Relaxed structures: Fe4Co3

One point defect at a time was put into Fe4Co3: Fe vacancy (next to 4 Co and 4 Fe); Co vacancy (site 1 of 2); Fe-on-Co antisite (site 2 of 2). The perfect cell has 35 atoms. Its lattice was held, and the atoms relaxed.

A neutral Fe vacancy (next to 4 Co and 4 Fe) in Fe4Co3 (I4/mmm), 35-atom cell, spin-polarized, relaxed in PBEsol:
{"group": "I4", "cell": {"a": 6.264, "c": 19.663}, "sites": [["Co", "2a", 0, 0, 0.4573], ["Co", "2a", 0, 0, 0.5991], ["Co", "2a", 0, 0, 0.7413], ["Co", "8c", 0.0986, 0.3015, 0.2436], ["Co", "8c", 0.1004, 0.295, 0.9562], ["Co", "8c", 0.1007, 0.2994, 0.0998], ["Fe", "2a", 0, 0, 0.0276], ["Fe", "2a", 0, 0, 0.1722], ["Fe", "2a", 0, 0, 0.3142], ["Fe", "8c", 0.0971, 0.3014, 0.3865], ["Fe", "8c", 0.0973, 0.3021, 0.527], ["Fe", "8c", 0.0979, 0.2902, 0.816], ["Fe", "8c", 0.1007, 0.3006, 0.6713]]}

A neutral Fe vacancy (next to 4 Co and 4 Fe) in Fe4Co3 (I4/mmm), 35-atom cell, spin-polarized, relaxed in r2SCAN:
{"group": "I4", "cell": {"a": 6.334, "c": 20.007}, "sites": [["Co", "2a", 0, 0, 0.4578], ["Co", "2a", 0, 0, 0.5995], ["Co", "2a", 0, 0, 0.7406], ["Co", "8c", 0.0998, 0.301, 0.2428], ["Co", "8c", 0.1004, 0.2997, 0.0999], ["Co", "8c", 0.1008, 0.2974, 0.9571], ["Fe", "2a", 0, 0, 0.0274], ["Fe", "2a", 0, 0, 0.1716], ["Fe", "2a", 0, 0, 0.3128], ["Fe", "8c", 0.0969, 0.3013, 0.3879], ["Fe", "8c", 0.0973, 0.29, 0.8146], ["Fe", "8c", 0.0981, 0.3017, 0.5276], ["Fe", "8c", 0.1009, 0.3009, 0.6712]]}

A neutral Co vacancy (site 1 of 2) in Fe4Co3 (I4/mmm), 35-atom cell, spin-polarized, relaxed in PBEsol:
{"group": "I4/m", "cell": {"a": 6.264, "c": 19.663}, "sites": [["Co", "4e", 0, 0, 0.1437], ["Co", "8h", 0.0943, 0.3002, 0.5], ["Co", "16i", 0.0979, 0.302, 0.3589], ["Fe", "4e", 0, 0, 0.2875], ["Fe", "4e", 0, 0, 0.4289], ["Fe", "16i", 0.0977, 0.2889, 0.0685], ["Fe", "16i", 0.1012, 0.3005, 0.2133]]}

A neutral Co vacancy (site 1 of 2) in Fe4Co3 (I4/mmm), 35-atom cell, spin-polarized, relaxed in r2SCAN:
{"group": "I4/m", "cell": {"a": 6.334, "c": 20.007}, "sites": [["Co", "4e", 0, 0, 0.1428], ["Co", "8h", 0.0955, 0.2997, 0.5], ["Co", "16i", 0.0993, 0.3012, 0.3589], ["Fe", "4e", 0, 0, 0.2882], ["Fe", "4e", 0, 0, 0.4288], ["Fe", "16i", 0.0974, 0.2907, 0.0688], ["Fe", "16i", 0.1008, 0.3007, 0.212]]}

A neutral Fe-on-Co antisite (site 2 of 2) in Fe4Co3 (I4/mmm), 35-atom cell, spin-polarized, relaxed in PBEsol:
{"group": "I4", "cell": {"a": 6.264, "c": 19.663}, "sites": [["Co", "2a", 0, 0, 0.4575], ["Co", "2a", 0, 0, 0.5999], ["Co", "8c", 0.0996, 0.2998, 0.2424], ["Co", "8c", 0.1, 0.3, 0.1], ["Co", "8c", 0.1, 0.2999, 0.9576], ["Fe", "2a", 0, 0, 0.0287], ["Fe", "2a", 0, 0, 0.1712], ["Fe", "2a", 0, 0, 0.3137], ["Fe", "2a", 0, 0, 0.7429], ["Fe", "2a", 0, 0, 0.8863], ["Fe", "8c", 0.0998, 0.2999, 0.3863], ["Fe", "8c", 0.0999, 0.2999, 0.6713], ["Fe", "8c", 0.1, 0.3, 0.5287], ["Fe", "8c", 0.1002, 0.3005, 0.8137]]}

A neutral Fe-on-Co antisite (site 2 of 2) in Fe4Co3 (I4/mmm), 35-atom cell, spin-polarized, relaxed in r2SCAN:
{"group": "I4", "cell": {"a": 6.334, "c": 20.007}, "sites": [["Co", "2a", 0, 0, 0.4581], ["Co", "2a", 0, 0, 0.5998], ["Co", "8c", 0.0999, 0.2997, 0.242], ["Co", "8c", 0.1, 0.2999, 0.9581], ["Co", "8c", 0.1, 0.2998, 0.0998], ["Fe", "2a", 0, 0, 0.0289], ["Fe", "2a", 0, 0, 0.171], ["Fe", "2a", 0, 0, 0.3124], ["Fe", "2a", 0, 0, 0.7426], ["Fe", "2a", 0, 0, 0.8871], ["Fe", "8c", 0.0996, 0.2998, 0.3876], ["Fe", "8c", 0.1, 0.3001, 0.529], ["Fe", "8c", 0.1, 0.3003, 0.671], ["Fe", "8c", 0.1006, 0.3015, 0.8126]]}
